Relaxed structures: Cs2BaI4

One point defect at a time was put into Cs2BaI4: Cs vacancy; Ba vacancy; F interstitial. The perfect cell has 28 atoms. Its lattice was held, and the atoms relaxed.

Cs2BaI4 (C2/m), relaxed in r2SCAN+D4:
{"group": "C2/m", "cell": {"a": 15.032, "b": 5.153, "c": 10.461, "beta": 115.75}, "sites": [["Ba", "2a", 0, 0, 0], ["Cs", "4i", 0.1518, 0.5, 0.6692], ["I", "4i", 0.0683, 0, 0.3568], ["I", "4i", 0.1661, 0.5, 0.0647]]}

A neutral Cs vacancy in Cs2BaI4 (C2/m), 28-atom cell, spin-polarized, relaxed in r2SCAN:
27
Lattice="0 10.3017 0 4.6792 5.1509 -9.4253 -15.3677 0 -0.0615" pbc="T T T"
Ba -10.563 10.302 -9.437
Ba -3.075 7.732 -9.335
Ba -3.075 12.872 -9.335
I -0.793 5.151 -8.968
I -8.396 7.687 -8.915
I -8.396 12.916 -8.915
I -0.839 10.302 -8.738
Cs -6.822 5.151 -6.349
Cs 0.729 7.655 -6.342
Cs 0.729 12.948 -6.342
I -11.405 5.151 -6.195
I -11.699 10.302 -6.222
I -3.422 7.519 -5.952
I -3.422 13.084 -5.952
I 0.721 10.302 -3.407
I -7.083 2.736 -3.261
I 0.86 5.151 -3.305
I -7.083 7.565 -3.261
Cs -4.144 10.302 -3.316
Cs -11.439 2.522 -3.246
Cs -11.439 7.78 -3.246
Cs -3.917 5.151 -2.946
I -9.897 5.151 -0.865
I -2.168 2.588 -0.66
I -2.168 7.714 -0.66
I -9.904 10.302 -0.654
Ba -15.334 10.302 -0.121

A neutral Cs vacancy in Cs2BaI4 (C2/m), 28-atom cell, spin-polarized, relaxed in PBEsol:
27
Lattice="0 10.1457 0 4.4818 5.0728 -9.2601 -14.8551 0 -0.1279" pbc="T T T"
Ba -10.226 10.146 -9.325
Ba -3.031 7.626 -9.207
Ba -3.031 12.665 -9.207
I -0.795 5.073 -8.84
I -8.109 7.558 -8.818
I -8.109 12.733 -8.818
I -0.829 10.146 -8.6
Cs -6.621 5.073 -6.268
Cs 0.647 7.532 -6.231
I -11.374 10.146 -6.17
Cs 0.647 12.759 -6.231
I -11.075 5.073 -6.146
I -3.352 7.39 -5.872
I -3.352 12.901 -5.872
I 0.677 10.146 -3.358
Cs -11.048 2.484 -3.269
Cs -11.048 7.662 -3.269
Cs -4.03 10.146 -3.294
I -6.837 2.716 -3.24
I 0.825 5.073 -3.249
I -6.837 7.43 -3.24
Cs -3.764 5.073 -2.915
I -9.607 5.073 -0.917
I -9.59 10.146 -0.732
I -2.114 2.561 -0.63
I -2.114 7.584 -0.63
Ba -14.82 10.146 -0.185

A neutral Cs vacancy in Cs2BaI4 (C2/m), 28-atom cell, spin-polarized, relaxed in r2SCAN+D4:
27
Lattice="0 10.305 0 4.5798 5.1525 -9.4056 -15.0318 0 -0.0567" pbc="T T T"
Ba -10.325 10.305 -9.433
Ba -3.033 7.738 -9.294
Ba -3.033 12.872 -9.294
I -0.767 5.153 -8.949
I -8.161 7.72 -8.84
I -8.161 12.89 -8.84
I -0.801 10.305 -8.714
Cs -6.701 5.153 -6.298
Cs 0.742 7.652 -6.334
Cs 0.742 12.958 -6.334
I -11.065 5.153 -6.178
I -11.374 10.305 -6.205
I -3.359 7.518 -5.929
I -3.359 13.092 -5.929
Cs -4.14 10.305 -3.369
I 0.73 10.305 -3.412
Cs -11.151 2.53 -3.267
I 0.803 5.153 -3.326
Cs -11.151 7.775 -3.267
I -7.003 2.752 -3.249
I -7.003 7.553 -3.249
Cs -3.812 5.153 -2.944
I -9.742 5.153 -0.829
I -2.126 2.571 -0.656
I -2.126 7.734 -0.656
I -9.728 10.305 -0.673
Ba -14.944 10.305 -0.126

A neutral Ba vacancy in Cs2BaI4 (C2/m), 28-atom cell, relaxed in r2SCAN:
27
Lattice="0 10.3017 0 4.6792 5.1509 -9.4253 -15.3677 0 -0.0615" pbc="T T T"
I -0.668 10.403 -9.233
I -0.573 5.017 -9.087
Ba -10.59 10.18 -8.906
I -8.344 12.685 -8.727
I -8.562 7.658 -8.179
Cs 0.761 7.987 -6.679
Cs -6.334 10.215 -6.521
Cs -6.723 4.948 -6.439
Cs 0.381 12.654 -6.396
I -3.455 12.852 -6.375
I -3.208 7.689 -6.255
I -11.618 10.688 -5.809
I -12.996 5.095 -4.799
I -6.698 7.699 -3.594
I 0.3 10.249 -3.558
I -6.684 2.376 -3.516
Cs -3.823 4.991 -3.367
Cs -3.465 10.373 -3.172
I 0.172 6.161 -2.981
Cs -11.779 8.126 -2.86
Cs -12.315 2.236 -2.379
I -1.791 7.403 -1.231
I -9.794 5.037 -0.961
I -2.016 2.792 -0.77
I -9.809 10.373 -0.574
Ba -7.64 7.717 -0.357
Ba -7.472 2.551 -0.24

A neutral Ba vacancy in Cs2BaI4 (C2/m), 28-atom cell, relaxed in PBEsol:
27
Lattice="0 10.1457 0 4.4818 5.0728 -9.2601 -14.8551 0 -0.1279" pbc="T T T"
I -0.637 10.287 -9.023
I -0.514 15.016 -8.951
Ba -10.307 10.044 -8.901
I -8.031 12.455 -8.747
I -8.376 7.517 -8.134
Cs 0.763 7.88 -6.54
Cs -6.207 10.019 -6.457
Cs -6.679 4.817 -6.361
I -3.438 12.68 -6.256
Cs 0.318 12.49 -6.202
I -3.114 7.581 -6.124
I -11.209 10.577 -5.814
I -12.498 5.027 -4.79
I -6.672 7.552 -3.591
I -6.535 2.304 -3.488
I 0.345 10.076 -3.461
Cs -3.791 4.96 -3.333
Cs -3.366 10.234 -3.178
I 0.172 6.121 -2.951
Cs -11.221 8.014 -2.949
Cs -11.823 2.21 -2.417
I -1.801 7.341 -1.242
I -9.432 4.891 -0.941
I -2.025 2.765 -0.837
I -9.491 10.244 -0.509
Ba -7.416 7.587 -0.339
Ba -7.129 2.487 -0.219

A neutral Ba vacancy in Cs2BaI4 (C2/m), 28-atom cell, relaxed in r2SCAN+D4:
27
Lattice="0 10.305 0 4.5798 5.1525 -9.4056 -15.0318 0 -0.0567" pbc="T T T"
I -0.491 4.972 -9.059
I -0.595 10.435 -9.144
Ba -10.37 10.247 -8.959
I -8.089 12.705 -8.858
I -8.535 7.627 -8.093
Cs 0.881 7.952 -6.686
Cs -6.312 10.203 -6.468
Cs -6.745 4.896 -6.386
Cs 0.397 12.698 -6.308
I -3.429 12.86 -6.283
I -3.148 7.706 -6.174
I -11.209 10.831 -5.815
I -12.535 5.071 -4.799
I -6.866 7.681 -3.574
I 0.366 10.186 -3.608
I -6.658 2.35 -3.476
Cs -3.863 5.042 -3.375
Cs -3.4 10.395 -3.201
I 0.262 6.164 -3.054
Cs -11.222 8.131 -3.008
Cs -12.082 2.217 -2.301
I -1.746 7.426 -1.358
I -1.956 2.819 -0.914
I -9.591 4.97 -0.863
I -9.611 10.401 -0.453
Ba -7.52 7.699 -0.259
Ba -7.256 2.536 -0.165
